Computed properties of Mg3CdHg5Zn3S12 (P31m)

Mg3CdHg5Zn3S12 was built from MgCd2ZnS4 (P3m1; itself made from CdS by substitution) by replacing 83.3% of the Cd by Hg in an ordered pattern.

Structure relaxed by PBEsol in the program VASP. Also run on that structure: the hybrid HSE06@PBE (GPAW). Relaxed separately: the machine-learned potential PET-MAD-S 1.6.

Computing times, on virtual CPUs of a shared server
Method | k-points | One run
PBEsol (VASP) | 3×3×2 | not given
HSE06@PBE (GPAW) | 2×2×1 | 5.4 min on 6 CPUs
PET-MAD-S 1.6 | n/a | under 1 s on 1 CPU
One run is the wall time to compute the 24-atom cell from scratch, at fixed geometry with those k-points, plus any analysis of its bands, orbitals and charges, which differs between methods.

Spin-orbit coupling is left out of the properties listed below, though the crystal holds Hg. The formation energy's elemental references include the S8 molecule.

Method | Band gap (eV) | Formation energy (eV/atom) | Volume per atom (Å³) | Bulk modulus (GPa)
PBEsol | 0.71 | −0.653 | 23.05 | n/a
HSE06@PBE | 1.78 | n/a | n/a | n/a
PET-MAD-S 1.6 | n/a | −0.812 | 23.49 | 60

In PBEsol the gap is direct in this ordered cell; the valence edge is mainly S p and Hg d; the conduction edge is mainly S s and Hg s.

At 0 K, PET-MAD-S 1.6 finds no imaginary vibration at the zone centre.

data_Mg3CdHg5Zn3S12
_symmetry_space_group_name_H-M 'P31m'
_symmetry_Int_Tables_number 157
_cell_length_a 6.955
_cell_length_b 6.955
_cell_length_c 13.209
_cell_angle_alpha 90
_cell_angle_beta 90
_cell_angle_gamma 120
loop_
_atom_site_label
_atom_site_fract_x
_atom_site_fract_y
_atom_site_fract_z
Mg1 0 0.3315 0.252
S1 0 0.3324 0.5748
S2 0.3333 0.6667 0.7999
S3 0 0 0.7993
S4 0 0.3328 0.0671
S5 0.3333 0.6667 0.3089
S6 0 0 0.3128
Zn1 0 0.334 0.7506
Hg1 0.3333 0.6667 0.9913
Hg2 0 0 0.9903
Hg3 0.3333 0.6667 0.4995
Cd1 0 0 0.5032